Relaxed structures: GaAl2N3

Biaxial strain was applied to GaAl2N3 in the (010) plane. Positive strain is tensile. Indices refer to the conventional cell of the ordered crystal (Cm). On the hexagonal axes of the simpler crystal in which Al and Ga aren't told apart, (010) is of the type {11-20}. The atoms and the rest of the lattice relaxed, so that the only stress is the imposed one.

GaAl2N3 (Cm), relaxed in PBEsol (VASP):
{"group": "Cm", "cell": {"a": 11.483, "b": 3.136, "c": 7.419, "beta": 104.83}, "sites": [["Al", "2a", 0.2219, 0.5, 0.9451], ["Al", "2a", 0.2776, 0.5, 0.5579], ["Al", "2a", 0.3866, 0, 0.2793], ["Al", "2a", 0.4409, 0, 0.8907], ["Ga", "2a", 0.0541, 0, 0.6135], ["Ga", "2a", 0.1102, 0, 0.2217], ["N", "2a", 0.0098, 0.5, 0.151], ["N", "2a", 0.0693, 0.5, 0.7718], ["N", "2a", 0.1849, 0, 0.4886], ["N", "2a", 0.2393, 0, 0.0928], ["N", "2a", 0.347, 0.5, 0.8185], ["N", "2a", 0.3999, 0.5, 0.4268]]}

GaAl2N3 (Cm), -1.5% biaxial strain in the (010) plane, relaxed in PBEsol (VASP):
{"group": "Cm", "cell": {"a": 11.311, "b": 3.169, "c": 7.308, "beta": 104.83}, "sites": [["Al", "2a", 0.2217, 0.5, 0.946], ["Al", "2a", 0.277, 0.5, 0.5578], ["Al", "2a", 0.3864, 0, 0.2803], ["Al", "2a", 0.4401, 0, 0.8907], ["Ga", "2a", 0.054, 0, 0.6145], ["Ga", "2a", 0.1096, 0, 0.2214], ["N", "2a", 0.0111, 0.5, 0.1525], ["N", "2a", 0.0687, 0.5, 0.7697], ["N", "2a", 0.1863, 0, 0.4899], ["N", "2a", 0.2389, 0, 0.0904], ["N", "2a", 0.3482, 0.5, 0.8198], ["N", "2a", 0.3995, 0.5, 0.4246]]}

GaAl2N3 (Cm), -0.75% biaxial strain in the (010) plane, relaxed in PBEsol (VASP):
{"group": "Cm", "cell": {"a": 11.397, "b": 3.152, "c": 7.364, "beta": 104.83}, "sites": [["Al", "2a", 0.2218, 0.5, 0.9456], ["Al", "2a", 0.2773, 0.5, 0.5578], ["Al", "2a", 0.3865, 0, 0.2798], ["Al", "2a", 0.4405, 0, 0.8907], ["Ga", "2a", 0.0541, 0, 0.614], ["Ga", "2a", 0.1099, 0, 0.2216], ["N", "2a", 0.0104, 0.5, 0.1517], ["N", "2a", 0.0691, 0.5, 0.7708], ["N", "2a", 0.1856, 0, 0.4892], ["N", "2a", 0.2391, 0, 0.0917], ["N", "2a", 0.3476, 0.5, 0.8191], ["N", "2a", 0.3997, 0.5, 0.4258]]}

GaAl2N3 (Cm), +0.75% biaxial strain in the (010) plane, relaxed in PBEsol (VASP):
{"group": "Cm", "cell": {"a": 11.569, "b": 3.122, "c": 7.475, "beta": 104.83}, "sites": [["Al", "2a", 0.222, 0.5, 0.9448], ["Al", "2a", 0.2778, 0.5, 0.5579], ["Al", "2a", 0.3867, 0, 0.2789], ["Al", "2a", 0.4413, 0, 0.8907], ["Ga", "2a", 0.0542, 0, 0.6131], ["Ga", "2a", 0.1105, 0, 0.2218], ["N", "2a", 0.0093, 0.5, 0.1504], ["N", "2a", 0.0696, 0.5, 0.7727], ["N", "2a", 0.1843, 0, 0.4881], ["N", "2a", 0.2394, 0, 0.0938], ["N", "2a", 0.3465, 0.5, 0.8179], ["N", "2a", 0.4001, 0.5, 0.4278]]}

GaAl2N3 (Cm), +1.5% biaxial strain in the (010) plane, relaxed in PBEsol (VASP):
{"group": "Cm", "cell": {"a": 11.655, "b": 3.109, "c": 7.531, "beta": 104.83}, "sites": [["Al", "2a", 0.222, 0.5, 0.9445], ["Al", "2a", 0.278, 0.5, 0.5579], ["Al", "2a", 0.3868, 0, 0.2785], ["Al", "2a", 0.4416, 0, 0.8907], ["Ga", "2a", 0.0542, 0, 0.6127], ["Ga", "2a", 0.1108, 0, 0.222], ["N", "2a", 0.0088, 0.5, 0.1498], ["N", "2a", 0.0698, 0.5, 0.7735], ["N", "2a", 0.1837, 0, 0.4876], ["N", "2a", 0.2396, 0, 0.0947], ["N", "2a", 0.3461, 0.5, 0.8173], ["N", "2a", 0.4003, 0.5, 0.4286]]}

GaAl2N3 (Cm), +1.5% biaxial strain in the (010) plane, other dimensions held, relaxed in PBEsol (VASP):
{"group": "Cm", "cell": {"a": 11.655, "b": 3.136, "c": 7.531, "beta": 104.83}, "sites": [["Al", "2a", 0.222, 0.5, 0.9448], ["Al", "2a", 0.2779, 0.5, 0.5579], ["Al", "2a", 0.3867, 0, 0.2788], ["Al", "2a", 0.4414, 0, 0.8906], ["Ga", "2a", 0.0542, 0, 0.613], ["Ga", "2a", 0.1105, 0, 0.2219], ["N", "2a", 0.0091, 0.5, 0.1502], ["N", "2a", 0.0697, 0.5, 0.7728], ["N", "2a", 0.1842, 0, 0.488], ["N", "2a", 0.2395, 0, 0.094], ["N", "2a", 0.3464, 0.5, 0.8178], ["N", "2a", 0.4001, 0.5, 0.4279]]}
